SrPtPb (P213)

SrPtPb was modelled from SrPtGa (P213; itself a constructed crystal) by replacing Ga by Pb.

VASP relaxed the cell in r2SCAN, with PBE PAW potentials (Sr_sv, Pt, Pb_d), a 450 eV cutoff, Gaussian smearing of 0.1 eV. A copy was also relaxed with PBEsol (VASP) and the machine-learned potential PET-OMat-S.

Computing times, on virtual CPUs of a shared Intel Xeon server
Method | k-points | One run
r2SCAN (VASP) | 5×5×5 | 4.3 min on 2 CPUs
PBEsol (VASP) | 5×5×5 | 2.9 min on 1 CPU
LAK (VASP) | 5×5×5 | 7.4 min on 1 CPU
PET-OMat-S | n/a | under 1 s on 1 CPU
One run is the wall time to compute the 12-atom cell from scratch, at fixed geometry with those k-points, plus any analysis of its bands, orbitals and charges, which differs between methods.

The density of states is a broadened average over interpolated bands, and can be 20% or more from the value at the Fermi level itself.

The crystal is cubic (P213). Its primitive cell in fractional coordinates:
a, b, c = 7.118, 7.118, 7.118 Å; α, β, γ = 90°, 90°, 90°
Pb 0.4414 0.4414 0.4414
Pb 0.0586 0.5586 0.9414
Pb 0.9414 0.0586 0.5586
Pb 0.5586 0.9414 0.0586
Sr 0.0638 0.0638 0.0638
Sr 0.4362 0.9362 0.5638
Sr 0.5638 0.4362 0.9362
Sr 0.9362 0.5638 0.4362
Pt 0.8071 0.8071 0.8071
Pt 0.6929 0.1929 0.3071
Pt 0.3071 0.6929 0.1929
Pt 0.1929 0.3071 0.6929

Property | Method and value
Formation energy (eV/atom) | r2SCAN gives −0.709, PBEsol gives −0.553, PET-OMat-S gives −0.570
Volume per atom (Å³) | r2SCAN gives 30.05, PBEsol gives 29.34, PET-OMat-S gives 30.54
Bulk modulus (GPa) | PET-OMat-S gives 42
Density of states within 0.4 eV of E_F (states/eV per atom) | r2SCAN gives 0.47, PBEsol gives 0.52

It has no band gap in r2SCAN, and the states at the Fermi level are mainly Pt d and Pb p.

A sample of this composition has been made, with a cell that fits Pnma (Z. Kristallogr., doi 10.1515/zkri-2025-0040, 2025).

At 0 K, PET-OMat-S finds no imaginary vibration at the zone centre.